Relaxed structures: PdSeS

One point defect at a time was put into PdSeS: S vacancy; Se vacancy; Pd vacancy (site 2 of 2). The perfect cell has 24 atoms. Its lattice was held, and the atoms relaxed.

PdSeS (P21/c), relaxed in rev-vdW-DF2 (VASP):
{"group": "P2_1/c", "cell": {"a": 5.757, "b": 7.392, "c": 5.686, "beta": 90.44}, "sites": [["Pd", "2a", 0, 0, 0], ["Pd", "2d", 0.5, 0, 0.5], ["S", "4e", 0.3874, 0.5771, 0.6088], ["Se", "4e", 0.1136, 0.1086, 0.6078]]}

A neutral S vacancy in PdSeS (P21/c), 24-atom cell, relaxed in rev-vdW-DF2 (VASP):
23
Lattice="-5.7355 0 -5.6641 5.7788 0 -5.7086 0.0216 -7.3917 -5.6863" pbc="T T T"
Pd 0.085 -3.763 -14.218
Se 0.732 -6.639 -13.616
S -2.221 -6.827 -11.954
Se -0.546 -2.959 -11.973
S 3.433 -7.055 -11.886
Pd 5.765 -7.339 -11.373
Pd -2.794 -3.717 -11.385
Pd 0.029 -7.261 -11.348
Se 0.754 -4.619 -10.77
S 3.577 -4.376 -9.167
S -2.175 -4.265 -9.164
Se -0.777 -0.69 -9.165
Pd 2.881 -6.994 -8.557
Pd 0.069 -3.713 -8.543
Pd 2.907 -0.112 -8.515
S 2.309 -3.14 -7.962
Se 0.58 -6.467 -7.873
S -3.468 -3.144 -7.91
Se -0.596 -2.834 -6.312
Pd -2.799 -3.794 -5.715
Se 0.699 -4.477 -5.115
S -3.547 -0.581 -5.05
Se -0.571 -0.755 -3.452

A neutral Se vacancy in PdSeS (P21/c), 24-atom cell, relaxed in rev-vdW-DF2 (VASP):
23
Lattice="-5.7355 0 -5.6641 5.7788 0 -5.7086 0.0216 -7.3917 -5.6863" pbc="T T T"
Pd -2.772 -7.366 -14.171
S 3.501 -6.884 -12.029
S -2.158 -6.847 -11.979
Se -0.624 -2.871 -11.965
Pd -5.694 -7.303 -11.277
Se 0.676 -4.552 -10.837
S -2.229 -4.31 -9.152
S 3.555 -4.235 -9.179
Se -0.28 -0.418 -8.777
Pd 0.011 -3.733 -8.582
Pd 2.815 -0.146 -8.554
Se 0.69 -6.629 -7.914
S -3.506 -3.118 -7.933
S 2.227 -3.125 -7.944
Se -0.625 -2.886 -6.351
Pd 0.013 -0.184 -5.795
Pd -2.873 -3.679 -5.703
Pd 2.875 -3.715 -5.712
Se 0.635 -4.528 -5.061
S -3.533 -0.599 -5.083
S 2.294 -0.612 -5.05
Se -0.691 -0.755 -3.484
Pd -0.01 -3.624 -2.859

A neutral Pd vacancy (site 2 of 2) in PdSeS (P21/c), 24-atom cell, relaxed in rev-vdW-DF2 (VASP):
23
Lattice="-5.7355 0 -5.6641 5.7788 0 -5.7086 0.0216 -7.3917 -5.6863" pbc="T T T"
Se 0.685 -6.606 -13.605
S -2.192 -6.833 -11.974
S 3.549 -6.772 -11.991
Se -0.699 -2.791 -12.03
Se 0.61 -4.356 -10.832
S 3.516 -4.169 -9.149
Se -0.629 -0.838 -9.131
S -2.179 -4.404 -9.041
Pd 0.032 -3.696 -8.529
S 2.244 -2.988 -8.018
Se 0.694 -6.554 -7.928
S -3.451 -3.222 -7.91
Se -0.545 -3.036 -6.227
Pd -2.857 -3.696 -5.675
Pd 0.022 0 -5.686
S -3.485 -0.62 -5.068
S 2.257 -0.559 -5.085
Se 0.764 -4.601 -5.029
Se -0.62 -0.786 -3.454
Pd 2.889 0 -2.854
Pd 0.011 -3.696 -2.843
Pd -2.868 0 -2.832
Pd 0 0 0
